Relaxed structures from a DFT study of Ga on Y's site in Y2O3 (Ia-3)

They can include metastable forms and reference structures, such as a clean host or a free molecule. Learned potentials proposed many of the starting structures, and made any amorphous part.

A periodic cell (GaO48Y31, charge +1, atomic moments summing to 0.8 μB), relaxed in r2SCAN:
80
Lattice="0 0 -10.6087 0 10.6087 0 10.6087 0 0" pbc="T T T"
Y 0.027 0.022 -10.593
Y 2.627 2.973 -10.576
Y 5.293 10.588 -10.586
O 6.798 3.93 -9.566
O 1.491 6.691 -9.566
O 9.166 9.236 -9.564
O 4.337 8.988 -9.342
O 3.635 1.188 -9.249
O 9.569 1.496 -9.225
O 1.041 3.819 -9.231
O 6.348 6.802 -9.228
O 6.67 1.038 -9.119
O 3.921 4.214 -9.109
O 9.234 6.36 -9.105
O 1.5 9.623 -9.028
Y 5.31 2.643 -8.294
Y 0.024 7.961 -8.294
Y 2.309 5.306 -7.958
Y 7.619 5.307 -7.959
Ga 2.775 10.599 -7.958
Y 8.312 10.607 -7.957
Y 0.024 2.647 -7.621
Y 5.297 7.976 -7.637
O 1.515 0.986 -6.88
O 9.232 4.246 -6.808
O 3.92 6.397 -6.806
O 6.669 9.569 -6.797
O 6.345 3.802 -6.687
O 1.041 6.788 -6.684
O 9.568 9.11 -6.69
O 4.36 1.647 -6.563
O 3.64 9.434 -6.639
O 1.492 3.916 -6.353
O 6.794 6.679 -6.352
O 9.168 1.37 -6.349
Y 5.295 0.004 -5.32
Y 2.647 2.324 -5.283
Y 7.97 2.985 -5.303
Y 5.299 5.32 -5.301
Y 10.602 5.301 -5.307
Y 2.625 7.638 -5.337
Y 7.954 8.299 -5.308
Y 0.027 10.582 -5.322
O 6.784 1.362 -4.286
O 3.809 3.936 -4.251
O 9.115 6.683 -4.26
O 1.513 9.23 -4.263
O 4.247 6.834 -3.955
O 1.031 1.485 -3.946
O 9.567 3.805 -3.926
O 6.332 9.119 -3.934
O 3.923 1.031 -3.812
O 6.68 4.257 -3.821
O 1.39 6.359 -3.837
O 9.242 9.573 -3.825
Y 5.3 2.648 -2.996
Y 10.607 7.955 -2.995
Y 2.988 5.304 -2.653
Y 8.295 5.303 -2.653
Y 2.307 10.606 -2.653
Y 7.608 10.606 -2.652
Y 10.604 2.65 -2.308
Y 5.297 7.958 -2.307
O 9.242 1.03 -1.48
O 1.39 4.245 -1.471
O 6.679 6.349 -1.489
O 3.923 9.579 -1.498
O 6.333 1.485 -1.373
O 4.248 3.775 -1.353
O 9.565 6.8 -1.379
O 1.034 9.121 -1.358
O 3.808 6.673 -1.056
O 1.517 1.377 -1.041
O 9.115 3.922 -1.045
O 6.784 9.242 -1.021
Y 7.954 2.304 0
Y 5.3 5.294 -0.004
Y 10.601 5.307 -0.001
Y 7.967 7.62 -0.001
Y 2.656 8.287 -0.013

A periodic cell (GaO48Y31, charge +3, atomic moments summing to 0.9 μB), relaxed in r2SCAN:
80
Lattice="0 0 -10.6087 0 10.6087 0 10.6087 0 0" pbc="T T T"
O 6.792 3.963 -9.586
O 1.467 6.732 -9.551
O 9.134 9.245 -9.556
O 3.688 1.338 -9.456
O 9.539 1.518 -9.258
O 1.011 3.867 -9.266
O 6.295 6.86 -9.232
O 4.172 9.163 -9.189
O 6.665 1.052 -9.134
O 3.899 4.266 -9.136
O 9.207 6.372 -9.106
O 1.387 9.737 -9.069
Ga 2.991 10.483 -8.584
Y 5.319 2.699 -8.372
Y 10.59 7.956 -8.283
Y 8.309 0.012 -7.97
Y 2.294 5.311 -7.977
Y 7.564 5.352 -7.981
Y 10.444 2.83 -7.716
Y 5.302 7.964 -7.632
O 9.166 4.308 -6.823
O 3.886 6.435 -6.793
O 6.633 9.592 -6.801
O 6.309 3.807 -6.702
O 1.001 6.735 -6.678
O 9.546 9.121 -6.664
O 2.928 10.541 -6.648
O 4.44 1.773 -6.516
O 9.281 1.399 -6.382
O 1.446 3.752 -6.426
O 6.745 6.704 -6.364
O 3.668 9.355 -6.246
Y 5.372 0.066 -5.256
Y 7.946 3.005 -5.305
Y 5.284 5.334 -5.308
Y 10.568 5.283 -5.29
Y 2.55 7.545 -5.254
Y 7.918 8.28 -5.31
Y 2.705 2.375 -5.193
Y 10.521 10.52 -5.194
O 6.835 1.382 -4.265
O 9.099 6.673 -4.276
O 3.785 3.948 -4.242
O 1.454 9.2 -4.249
O 1.048 1.469 -4.014
O 9.537 3.799 -3.946
O 4.222 6.812 -3.933
O 6.332 9.136 -3.933
O 3.954 1.066 -3.775
O 6.664 4.268 -3.846
O 1.345 6.313 -3.81
O 9.21 9.557 -3.799
Y 5.319 2.686 -2.962
Y 10.578 7.924 -2.975
Y 8.266 5.31 -2.656
Y 2.315 10.6 -2.656
Y 7.601 0.002 -2.636
Y 2.985 5.314 -2.627
Y 10.595 2.668 -2.337
Y 5.288 7.963 -2.323
O 9.219 1.061 -1.524
O 1.363 4.269 -1.501
O 6.658 6.364 -1.499
O 3.915 9.569 -1.469
O 6.33 1.494 -1.375
O 4.243 3.813 -1.367
O 9.528 6.811 -1.381
O 1.023 9.106 -1.367
O 1.488 1.381 -1.077
O 9.114 3.938 -1.064
O 3.786 6.696 -1.045
O 6.778 9.25 -1.029
Y 2.615 8.262 -0.066
Y 5.344 0.007 -0.039
Y 10.569 0.032 -0.048
Y 7.947 2.34 -0.027
Y 2.6 3.02 -0.023
Y 5.284 5.325 -0.017
Y 10.581 5.34 -0.03
Y 7.947 7.631 -0.005

A periodic cell (GaO48Y31, charge +2), relaxed in r2SCAN:
80
Lattice="0 0 -10.6087 0 10.6087 0 10.6087 0 0" pbc="T T T"
Ga 10.358 0.282 -10.606
Y 7.931 2.309 -10.602
Y 2.621 2.983 -10.581
Y 2.861 8.161 -10.592
O 1.201 9.647 -9.911
O 9.191 9.387 -9.701
O 3.832 1.386 -9.57
O 6.817 3.928 -9.562
O 1.513 6.72 -9.552
O 9.642 1.478 -9.283
O 1.04 3.843 -9.217
O 6.336 6.821 -9.247
O 4.221 9.125 -9.183
O 6.697 1.049 -9.119
O 3.924 4.271 -9.124
O 9.233 6.427 -9.114
Y 10.584 7.966 -8.404
Y 5.322 2.682 -8.309
Y 8.324 0.004 -7.969
Y 7.618 5.322 -7.955
Y 3.091 0.078 -7.924
Y 2.312 5.316 -7.938
Y 0.022 2.649 -7.619
Y 5.308 7.944 -7.585
O 1.387 0.95 -6.85
O 9.241 4.254 -6.829
O 3.913 6.366 -6.774
O 6.693 9.573 -6.807
O 4.262 1.475 -6.693
O 6.356 3.818 -6.694
O 1.028 6.844 -6.705
O 9.604 9.12 -6.741
O 9.155 1.363 -6.352
O 1.495 3.898 -6.345
O 6.804 6.684 -6.347
O 3.785 9.254 -6.327
Y 2.652 2.297 -5.281
Y 7.963 2.988 -5.319
Y 0.002 5.296 -5.332
Y 5.305 5.295 -5.308
Y 2.64 7.626 -5.271
Y 7.969 8.307 -5.342
Y 0.015 10.59 -5.281
Y 5.317 10.593 -5.276
O 6.808 1.363 -4.26
O 3.817 3.895 -4.276
O 9.138 6.697 -4.255
O 1.499 9.222 -4.014
O 1.053 1.489 -3.901
O 9.565 3.804 -3.936
O 4.243 6.773 -3.935
O 6.367 9.099 -3.945
O 3.906 1.025 -3.764
O 6.687 4.254 -3.815
O 1.356 6.334 -3.807
O 9.237 9.545 -3.823
Y 5.318 2.646 -2.996
Y 10.535 7.884 -3.019
Y 2.992 5.252 -2.677
Y 8.295 5.282 -2.66
Y 7.616 10.582 -2.652
Y 2.313 0.078 -2.549
Y 5.325 7.929 -2.355
Y 10.581 2.65 -2.291
O 1.363 4.233 -1.489
O 6.712 6.357 -1.5
O 3.903 9.516 -1.479
O 9.241 0.944 -1.413
O 6.365 1.486 -1.377
O 4.242 3.765 -1.377
O 9.586 6.801 -1.372
O 3.861 6.615 -1.088
O 6.764 9.228 -1.062
O 9.109 3.913 -1.042
O 1.286 1.331 -0.895
O 1.005 9.212 -0.784
Y 5.319 0.012 -0.01
Y 0.001 5.292 0.001
Y 5.339 5.263 -0.024
Y 7.954 7.661 -0.028

A periodic cell (GaO48Y31, charge -1, atomic moments summing to 0.8 μB), relaxed in r2SCAN:
80
Lattice="0 0 -10.6087 0 10.6087 0 10.6087 0 0" pbc="T T T"
Ga 10.534 10.549 -10.401
O 3.824 1.399 -9.571
O 6.81 3.928 -9.587
O 1.497 6.703 -9.568
O 9.121 9.245 -9.572
O 9.614 1.427 -9.267
O 6.351 6.817 -9.251
O 1.038 3.827 -9.245
O 4.252 9.14 -9.236
O 1.319 9.618 -9.151
O 6.698 1.049 -9.131
O 3.94 4.283 -9.122
O 9.228 6.365 -9.127
Y 5.314 2.661 -8.325
Y 10.607 7.973 -8.322
Y 2.98 0.02 -7.991
Y 8.303 0 -7.975
Y 2.304 5.311 -7.973
Y 7.609 5.311 -7.981
Y 0.003 2.643 -7.646
Y 5.293 7.97 -7.63
O 1.372 1.051 -6.815
O 9.228 4.261 -6.825
O 3.922 6.354 -6.813
O 6.673 9.572 -6.816
O 4.254 1.503 -6.705
O 6.348 3.819 -6.695
O 1.034 6.801 -6.703
O 9.555 9.113 -6.701
O 9.104 1.39 -6.373
O 1.488 3.925 -6.37
O 6.789 6.688 -6.369
O 3.797 9.241 -6.373
Y 5.287 0.004 -5.316
Y 10.596 0.005 -5.317
Y 2.64 2.304 -5.312
Y 7.96 3.004 -5.308
Y 5.3 5.312 -5.317
Y 10.604 5.302 -5.319
Y 2.64 7.621 -5.323
Y 7.949 8.306 -5.318
O 6.779 1.386 -4.289
O 3.799 3.936 -4.278
O 9.099 6.675 -4.289
O 1.468 9.234 -4.323
O 1.021 1.493 -3.963
O 6.334 9.115 -3.951
O 9.572 3.818 -3.938
O 4.261 6.813 -3.943
O 3.91 1.039 -3.834
O 6.675 4.267 -3.822
O 1.375 6.346 -3.846
O 9.213 9.567 -3.839
Y 5.285 2.65 -3.013
Y 0.003 7.973 -3.013
Y 7.619 0.023 -2.662
Y 2.994 5.331 -2.659
Y 8.311 5.299 -2.662
Y 2.269 10.6 -2.625
Y 0.017 2.622 -2.291
Y 5.303 7.973 -2.316
O 9.153 1.155 -1.605
O 1.384 4.317 -1.495
O 6.689 6.36 -1.513
O 1.149 8.994 -1.469
O 3.952 9.589 -1.507
O 6.314 1.507 -1.389
O 4.267 3.838 -1.399
O 9.555 6.803 -1.402
O 1.596 1.455 -1.145
O 6.801 9.242 -1.056
O 9.125 3.953 -1.028
O 3.822 6.699 -1.046
Y 5.301 0.014 -0.017
Y 7.994 2.279 -0.042
Y 2.647 3.002 -0.03
Y 0.006 5.327 -0.023
Y 5.314 5.314 -0.019
Y 7.972 7.635 -0.028
Y 2.629 8.33 -0.03

A periodic cell (GaO48Y31, charge -1, atomic moments summing to 0.8 μB), relaxed in r2SCAN:
80
Lattice="0 0 -10.6087 0 10.6087 0 10.6087 0 0" pbc="T T T"
Y 2.64 2.98 -10.604
Y 5.311 10.605 -10.605
Ga 10.586 0.067 -10.538
O 3.828 1.383 -9.559
O 6.804 3.922 -9.567
O 1.494 6.688 -9.569
O 9.095 9.224 -9.549
O 9.613 1.462 -9.252
O 1.047 3.82 -9.227
O 6.352 6.795 -9.235
O 4.268 9.127 -9.223
O 6.699 1.045 -9.112
O 3.93 4.26 -9.111
O 9.234 6.344 -9.123
O 1.364 9.596 -9.128
Y 5.314 2.651 -8.302
Y 0.001 7.997 -8.333
Y 2.986 0.003 -7.972
Y 2.303 5.31 -7.959
Y 7.62 5.303 -7.966
Y 8.323 10.596 -7.98
Y 0.012 2.638 -7.623
Y 5.311 7.964 -7.618
O 1.385 1.048 -6.784
O 9.235 4.252 -6.804
O 3.93 6.349 -6.802
O 6.688 9.567 -6.795
O 4.265 1.497 -6.676
O 6.354 3.811 -6.68
O 1.039 6.797 -6.691
O 9.575 9.114 -6.679
O 9.123 1.381 -6.357
O 6.799 6.68 -6.352
O 3.815 9.231 -6.352
O 1.498 3.924 -6.348
Y 2.651 2.297 -5.291
Y 7.967 2.989 -5.302
Y 5.306 5.303 -5.304
Y 10.607 5.301 -5.309
Y 2.643 7.614 -5.314
Y 7.962 8.301 -5.308
Y 0.002 10.607 -5.302
Y 5.303 10.604 -5.299
O 6.799 1.373 -4.259
O 3.812 3.926 -4.256
O 9.106 6.669 -4.269
O 1.486 9.23 -4.288
O 1.038 1.486 -3.914
O 9.57 3.804 -3.924
O 4.258 6.798 -3.929
O 6.35 9.107 -3.929
O 3.922 1.035 -3.807
O 6.681 4.253 -3.811
O 1.379 6.339 -3.823
O 9.229 9.56 -3.82
Y 5.301 2.64 -2.99
Y 0.007 7.961 -2.989
Y 2.994 5.309 -2.644
Y 8.307 5.294 -2.65
Y 2.274 10.593 -2.605
Y 7.632 10.606 -2.637
Y 10.607 2.614 -2.278
Y 5.303 7.959 -2.303
O 9.218 1.053 -1.495
O 1.383 4.258 -1.485
O 6.682 6.344 -1.499
O 3.947 9.582 -1.491
O 6.348 1.49 -1.374
O 4.258 3.808 -1.375
O 9.561 6.784 -1.385
O 1.12 9.031 -1.439
O 1.474 1.363 -1.011
O 9.12 3.925 -1.031
O 3.818 6.684 -1.039
O 6.796 9.226 -1.047
Y 7.99 2.28 -0.002
Y 0.003 5.308 -0.002
Y 5.308 5.302 -0.001
Y 7.974 7.625 -0.002
Y 2.621 8.326 -0.009

A periodic cell (GaO48Y31, charge -2), relaxed in r2SCAN:
80
Lattice="0 0 -10.6087 0 10.6087 0 10.6087 0 0" pbc="T T T"
Y 7.959 7.603 -10.59
Y 2.633 8.291 -10.571
Y 5.309 10.605 -10.605
O 3.803 1.374 -9.558
O 6.779 3.922 -9.567
O 1.491 6.625 -9.579
O 8.921 9.102 -9.362
O 9.437 1.589 -9.174
O 1.046 3.785 -9.239
O 6.34 6.767 -9.223
O 4.339 9.123 -9.22
O 6.65 1.045 -9.11
O 3.931 4.259 -9.113
O 9.22 6.274 -9.13
O 1.514 9.342 -8.906
Y 5.294 2.641 -8.304
Y 10.581 7.966 -8.293
Y 8.282 0.012 -7.962
Y 2.295 5.289 -7.973
Y 7.609 5.281 -7.964
Y 2.998 10.578 -7.956
Y 10.596 2.631 -7.626
Y 5.331 7.961 -7.609
O 1.383 1.046 -6.81
O 9.223 4.249 -6.789
O 3.931 6.337 -6.811
O 6.682 9.569 -6.767
O 4.271 1.497 -6.667
O 6.343 3.8 -6.673
O 1.029 6.761 -6.691
O 9.571 9.105 -6.635
O 1.494 3.917 -6.351
O 9.12 1.382 -6.31
O 6.805 6.671 -6.342
O 3.844 9.216 -6.335
Y 2.64 2.293 -5.306
Y 7.963 2.989 -5.287
Y 5.302 5.301 -5.303
Y 10.607 5.292 -5.312
Y 2.639 7.604 -5.339
Y 7.968 8.303 -5.293
Y 0.001 10.601 -5.31
Y 5.304 10.603 -5.296
O 6.785 1.378 -4.259
O 3.8 3.931 -4.262
O 9.106 6.662 -4.276
O 1.485 9.218 -4.34
O 1.029 1.487 -3.969
O 9.568 3.819 -3.928
O 4.261 6.806 -3.934
O 6.348 9.109 -3.923
O 3.924 1.03 -3.826
O 6.672 4.256 -3.806
O 1.386 6.328 -3.846
O 9.232 9.56 -3.795
Y 5.281 2.638 -2.997
Y 0.027 7.949 -3.002
Y 7.622 0.011 -2.643
Y 2.996 5.33 -2.642
Y 8.305 5.304 -2.647
Y 2.311 10.564 -2.631
Y 0.032 2.636 -2.318
Y 5.307 7.966 -2.294
O 9.152 1.187 -1.601
O 1.382 4.309 -1.498
O 6.673 6.335 -1.501
O 1.278 8.888 -1.53
O 3.98 9.582 -1.488
O 6.306 1.49 -1.384
O 4.265 3.828 -1.388
O 9.556 6.799 -1.388
O 1.648 1.479 -1.226
O 9.111 3.956 -1.042
O 3.836 6.68 -1.031
O 6.816 9.226 -1.049
Ga 10.472 0.06 -0.026
Y 7.964 2.319 -0.02
Y 2.647 2.981 -0.026
Y -0.001 5.302 -0.007
Y 5.301 5.3 0.001

A periodic cell (GaO48Y31, charge -2), relaxed in r2SCAN:
80
Lattice="0 0 -10.6087 0 10.6087 0 10.6087 0 0" pbc="T T T"
Y 2.635 8.297 -10.602
Ga 10.559 10.575 -10.528
O 3.797 1.391 -9.573
O 6.781 3.934 -9.587
O 1.495 6.649 -9.582
O 9.013 9.178 -9.451
O 9.393 1.635 -9.151
O 1.044 3.805 -9.247
O 6.349 6.797 -9.242
O 4.31 9.132 -9.24
O 6.639 1.042 -9.131
O 3.938 4.281 -9.124
O 9.22 6.319 -9.132
O 1.468 9.402 -8.98
Y 5.298 2.651 -8.324
Y 10.588 7.971 -8.301
Y 8.284 0.034 -7.984
Y 2.299 5.301 -7.981
Y 7.609 5.294 -7.98
Y 2.987 10.599 -7.982
Y 10.585 2.652 -7.638
Y 5.316 7.972 -7.628
O 1.371 1.054 -6.834
O 9.221 4.271 -6.799
O 3.928 6.351 -6.821
O 6.677 9.576 -6.802
O 4.26 1.505 -6.696
O 6.344 3.811 -6.69
O 1.034 6.781 -6.699
O 9.557 9.118 -6.668
O 1.492 3.934 -6.362
O 6.799 6.682 -6.362
O 3.824 9.231 -6.363
O 9.108 1.389 -6.317
Y 5.297 0.007 -5.324
Y 10.6 0.004 -5.323
Y 2.632 2.303 -5.327
Y 7.963 3.005 -5.296
Y 5.3 5.311 -5.319
Y 10.606 5.306 -5.319
Y 2.639 7.617 -5.343
Y 7.959 8.312 -5.314
O 6.768 1.393 -4.287
O 3.794 3.939 -4.279
O 9.105 6.678 -4.287
O 1.475 9.228 -4.349
O 1.019 1.497 -3.998
O 6.336 9.118 -3.953
O 3.917 1.036 -3.858
O 9.572 3.838 -3.939
O 1.382 6.347 -3.853
O 4.261 6.816 -3.947
O 6.671 4.268 -3.815
O 9.222 9.565 -3.82
Y 5.27 2.647 -3.015
Y 0.017 7.967 -3.014
Y 7.613 0.032 -2.668
Y 2.996 5.339 -2.656
Y 8.308 5.316 -2.656
Y 2.311 10.584 -2.653
Y 0.035 2.639 -2.329
Y 5.312 7.977 -2.316
O 9.104 1.252 -1.691
O 1.382 4.347 -1.497
O 6.682 6.358 -1.509
O 1.242 8.929 -1.519
O 3.971 9.582 -1.512
O 6.28 1.498 -1.401
O 4.272 3.851 -1.402
O 9.556 6.82 -1.396
O 1.712 1.534 -1.292
O 6.812 9.243 -1.062
O 9.115 3.981 -1.042
O 3.837 6.694 -1.048
Y 7.971 2.322 -0.051
Y 5.297 0.012 -0.018
Y 2.651 3.007 -0.042
Y -0.001 5.316 -0.015
Y 5.309 5.316 -0.015
Y 7.968 7.633 -0.002

A periodic cell (GaO96Y63), relaxed in r2SCAN:
160
Lattice="-10.6087 -10.6087 0 -10.6087 0 -10.6087 0 -10.6087 -10.6087" pbc="T T T"
O -11.991 -11.919 -20.317
O -14.858 -14.402 -19.848
O -17.297 -16.958 -19.723
Y -13.599 -15.897 -18.569
Y -12.858 -10.634 -18.617
Y -10.588 -7.981 -18.251
Y -15.913 -13.257 -18.223
O -17.294 -14.863 -17.4
O -14.52 -11.649 -17.426
O -9.225 -9.563 -17.389
O -16.959 -19.723 -17.297
O -14.864 -17.4 -17.293
O -11.645 -12.105 -17.327
O -19.723 -17.296 -16.958
O -14.423 -14.532 -16.959
O -12.102 -9.235 -17.003
Y -13.258 -18.223 -15.912
Y -15.915 -15.914 -15.914
Y -18.569 -13.598 -15.897
Y -13.261 -12.913 -15.929
Y -10.61 -10.607 -15.92
Y -7.952 -8.299 -15.909
O -14.403 -19.848 -14.857
O -17.401 -17.293 -14.863
O -12.109 -14.539 -14.872
O -9.121 -11.986 -14.871
O -14.418 -9.233 -14.873
O -11.65 -17.425 -14.52
O -16.959 -14.422 -14.532
O -14.873 -12.108 -14.539
O -9.568 -9.118 -14.534
O -11.653 -6.804 -14.541
O -14.533 -16.959 -14.423
O -19.848 -14.857 -14.402
O -9.234 -14.872 -14.417
O -11.992 -11.651 -14.433
O -6.677 -9.564 -14.413
Y -15.897 -18.569 -13.598
Y -10.614 -13.262 -13.611
Y -18.223 -15.912 -13.257
Y -12.914 -15.928 -13.261
Y -13.612 -10.613 -13.263
Y -8.303 -10.609 -13.26
Y -12.918 -5.308 -13.267
Y -2.967 -10.63 -13.236
Y -10.634 -18.616 -12.859
Y -15.929 -13.26 -12.913
Y -5.309 -13.266 -12.918
Y -10.609 -7.957 -12.915
O -9.236 -17.002 -12.102
O -14.54 -14.872 -12.108
O -17.329 -11.644 -12.106
O -6.684 -11.649 -12.099
O -11.989 -9.57 -12.104
O -9.232 -6.347 -12.097
O -11.917 -20.319 -11.989
O -11.652 -14.433 -11.992
O -9.571 -12.104 -11.989
O -14.871 -9.12 -11.986
O -4.215 -9.115 -11.981
O -6.345 -6.8 -11.984
O -11.654 -3.828 -11.993
O -20.323 -11.985 -11.916
O -6.805 -14.541 -11.653
O -14.434 -11.991 -11.652
O -3.829 -11.993 -11.654
O -12.1 -6.684 -11.65
O -12.106 -17.327 -11.645
O -17.427 -14.519 -11.649
O -9.114 -9.228 -11.647
Y -7.981 -18.25 -10.588
Y -10.608 -15.919 -10.61
Y -13.263 -13.611 -10.613
Y -18.617 -12.858 -10.633
Y -7.958 -12.914 -10.608
Y -15.92 -10.609 -10.607
Y -10.609 -10.608 -10.609
Y -5.298 -10.608 -10.61
Y -2.6 -8.36 -10.584
Y -13.261 -8.303 -10.609
Y -7.955 -7.606 -10.604
Y -10.611 -5.298 -10.608
Y -5.305 -5.304 -10.609
Y -13.236 -2.967 -10.629
O -9.119 -14.533 -9.567
O -12.105 -11.988 -9.57
O -17.389 -9.224 -9.564
O -6.784 -9.225 -9.566
O -14.414 -6.676 -9.565
O -3.791 -6.697 -9.569
O -9.113 -3.889 -9.573
O -0.895 -9.23 -9.301
O -9.564 -17.389 -9.225
O -14.873 -14.417 -9.233
O -17.004 -12.102 -9.237
O -6.347 -12.096 -9.232
O -11.648 -9.113 -9.229
O -9.566 -6.784 -9.226
O -9.301 -0.897 -9.23
O -11.986 -14.87 -9.121
O -9.229 -11.647 -9.113
O -14.534 -9.568 -9.118
O -3.889 -9.572 -9.112
O -6.679 -6.345 -9.109
O -11.982 -4.216 -9.116
Y -10.585 -2.6 -8.36
Y -10.609 -13.26 -8.303
Y -15.909 -7.951 -8.3
Y -5.289 -7.956 -8.305
Y -8.3 -15.909 -7.951
Y -18.251 -10.587 -7.981
Y -12.915 -10.608 -7.957
Y -7.607 -10.604 -7.955
Y -8.305 -5.288 -7.957
Y -2.995 -5.305 -7.96
Y -10.605 -7.954 -7.606
Y -5.321 -2.648 -7.62
O -14.541 -11.652 -6.804
O -9.226 -9.565 -6.784
O -1.37 -6.359 -6.816
O -11.985 -6.345 -6.8
O -6.686 -4.258 -6.795
O -9.565 -14.413 -6.676
O -11.65 -12.099 -6.684
O -6.345 -9.109 -6.679
O -4.259 -6.794 -6.686
O -9.569 -3.791 -6.698
O -3.818 -3.924 -6.355
O -6.816 -1.369 -6.36
O -6.801 -11.984 -6.345
O -12.097 -9.231 -6.347
O -9.11 -6.678 -6.345
Y -13.267 -12.918 -5.309
Y -10.608 -10.61 -5.298
Y -5.305 -10.608 -5.305
Y -7.957 -8.303 -5.289
Y -2.649 -7.619 -5.321
Y -10.609 -5.304 -5.304
Y -5.303 -5.303 -5.303
Y 0 -5.304 -5.304
Y -7.961 -2.994 -5.306
Y -5.305 0 -5.305
O -6.795 -6.685 -4.259
O -1.495 -3.92 -4.259
O -9.116 -11.981 -4.214
O -9.573 -9.111 -3.89
O -6.355 -3.817 -3.924
O -4.26 -1.494 -3.921
O -11.993 -11.654 -3.829
O -6.698 -9.568 -3.792
O -3.925 -6.354 -3.818
Y -10.63 -13.236 -2.967
Y -5.305 -7.96 -2.995
Y -8.36 -10.583 -2.601
Y -7.62 -5.32 -2.649
O -3.922 -4.259 -1.495
O -6.36 -6.815 -1.37
O -9.229 -9.299 -0.897
Ga -10.604 -10.606 -0.002
Y -5.305 -5.304 0

A periodic cell (GaO96Y63, charge +2), relaxed in r2SCAN:
160
Lattice="-10.6087 -10.6087 0 -10.6087 0 -10.6087 0 -10.6087 -10.6087" pbc="T T T"
Y -15.908 -15.896 -21.202
Ga -21.072 -21.005 -20.937
O -12.113 -11.998 -20.069
O -14.871 -14.397 -19.825
O -17.307 -16.945 -19.706
Y -13.613 -15.898 -18.554
Y -12.923 -10.647 -18.55
Y -15.93 -13.259 -18.202
Y -10.598 -7.951 -18.215
O -17.321 -14.848 -17.367
O -14.55 -11.649 -17.39
O -9.25 -9.593 -17.43
O -16.988 -19.731 -17.308
O -14.883 -17.404 -17.28
O -11.65 -12.113 -17.258
O -19.743 -17.3 -16.953
O -12.104 -9.217 -16.997
O -14.441 -14.533 -16.939
Y -13.274 -18.221 -15.905
Y -15.928 -15.915 -15.903
Y -10.628 -15.886 -15.925
Y -18.584 -13.585 -15.863
Y -13.276 -12.922 -15.893
Y -10.631 -10.611 -15.893
Y -5.331 -10.609 -15.923
Y -7.969 -8.303 -15.898
Y -10.613 -5.313 -15.913
O -14.438 -19.86 -14.879
O -17.424 -17.299 -14.862
O -12.121 -14.535 -14.857
O -9.135 -11.984 -14.86
O -14.423 -9.221 -14.86
O -11.65 -17.395 -14.534
O -16.988 -14.429 -14.514
O -14.9 -12.097 -14.519
O -9.58 -9.107 -14.535
O -11.662 -6.783 -14.531
O -14.545 -16.967 -14.413
O -9.245 -14.878 -14.409
O -19.891 -14.841 -14.389
O -12.008 -11.65 -14.401
O -6.693 -9.569 -14.423
Y -15.912 -18.579 -13.604
Y -10.621 -13.264 -13.591
Y -18.246 -15.929 -13.257
Y -12.93 -15.916 -13.263
Y -3.051 -10.698 -13.296
Y -13.621 -10.604 -13.251
Y -8.313 -10.609 -13.252
Y -12.933 -5.307 -13.243
Y -10.559 -18.477 -12.939
Y -15.938 -13.27 -12.919
Y -5.327 -13.274 -12.904
Y -10.62 -7.952 -12.912
O -11.92 -20.201 -12.303
O -9.212 -16.967 -12.077
O -14.551 -14.861 -12.118
O -17.471 -11.693 -12.055
O -6.695 -11.643 -12.088
O -12.007 -9.548 -12.095
O -9.241 -6.346 -12.088
O -11.672 -14.439 -11.976
O -9.581 -12.101 -11.977
O -14.89 -9.112 -11.975
O -4.197 -9.128 -11.992
O -6.354 -6.818 -11.988
O -11.582 -3.722 -11.966
O -12.096 -17.356 -11.669
O -3.858 -11.997 -11.652
O -17.401 -14.56 -11.63
O -6.802 -14.533 -11.64
O -14.492 -11.982 -11.645
O -9.128 -9.224 -11.648
O -12.11 -6.65 -11.641
Y -7.964 -18.203 -10.558
Y -10.625 -15.902 -10.588
Y -13.284 -13.598 -10.607
Y -7.969 -12.908 -10.599
Y -15.914 -10.571 -10.601
Y -10.619 -10.6 -10.608
Y -5.315 -10.614 -10.597
Y -13.265 -8.283 -10.601
Y -2.662 -8.324 -10.594
Y -7.961 -7.615 -10.598
Y -10.609 -5.302 -10.597
Y -5.285 -5.344 -10.622
Y -13.247 -2.931 -10.585
Y -18.41 -12.992 -10.482
O -9.131 -14.532 -9.556
O -12.123 -11.979 -9.573
O -17.41 -9.221 -9.561
O -6.791 -9.227 -9.555
O -14.428 -6.673 -9.551
O -3.777 -6.712 -9.579
O -9.114 -3.883 -9.547
O -9.286 -0.936 -9.42
O -0.91 -9.205 -9.342
O -9.58 -17.391 -9.213
O -14.897 -14.432 -9.236
O -16.961 -12.105 -9.198
O -6.358 -12.091 -9.21
O -11.665 -9.099 -9.224
O -9.566 -6.777 -9.223
O -12.004 -14.862 -9.117
O -9.242 -11.64 -9.111
O -14.552 -9.56 -9.122
O -3.894 -9.554 -9.113
O -6.672 -6.342 -9.11
O -11.982 -4.254 -9.106
Y -10.618 -13.248 -8.302
Y -5.303 -7.958 -8.292
Y -15.913 -7.936 -8.289
Y -10.651 -2.636 -8.324
Y -18.228 -10.563 -7.952
Y -12.919 -10.593 -7.965
Y -3 -5.308 -7.958
Y -8.311 -15.889 -7.936
Y -7.626 -10.602 -7.948
Y -8.302 -5.302 -7.941
Y -10.619 -7.939 -7.609
Y -5.304 -2.67 -7.59
O -14.549 -11.646 -6.815
O -9.237 -9.553 -6.778
O -12.001 -6.344 -6.792
O -1.376 -6.347 -6.805
O -6.689 -4.258 -6.787
O -9.579 -14.395 -6.652
O -11.637 -12.07 -6.695
O -6.345 -9.106 -6.673
O -4.262 -6.794 -6.681
O -9.572 -3.792 -6.69
O -3.816 -3.933 -6.362
O -6.831 -1.37 -6.374
O -6.84 -11.966 -6.302
O -12.098 -9.221 -6.335
O -9.122 -6.665 -6.344
Y -13.293 -12.899 -5.367
Y -10.63 -10.568 -5.301
Y -5.302 -10.6 -5.301
Y -7.944 -8.26 -5.33
Y -2.654 -7.611 -5.309
Y -5.308 -5.298 -5.299
Y -7.975 -2.99 -5.296
O -6.787 -6.676 -4.251
O -1.516 -3.904 -4.259
O -9.145 -11.96 -4.018
O -12.059 -11.649 -3.929
O -9.528 -9.058 -3.909
O -6.362 -3.814 -3.921
O -4.298 -1.516 -3.948
O -6.686 -9.542 -3.774
O -3.917 -6.331 -3.803
Y -10.771 -13.264 -3.078
Y -5.286 -7.921 -2.981
Y -8.273 -10.457 -2.655
Y -7.609 -5.294 -2.646
O -3.91 -4.253 -1.476
O -6.358 -6.804 -1.357
O -11.392 -10.948 -1.315
O -9.242 -9.323 -0.876
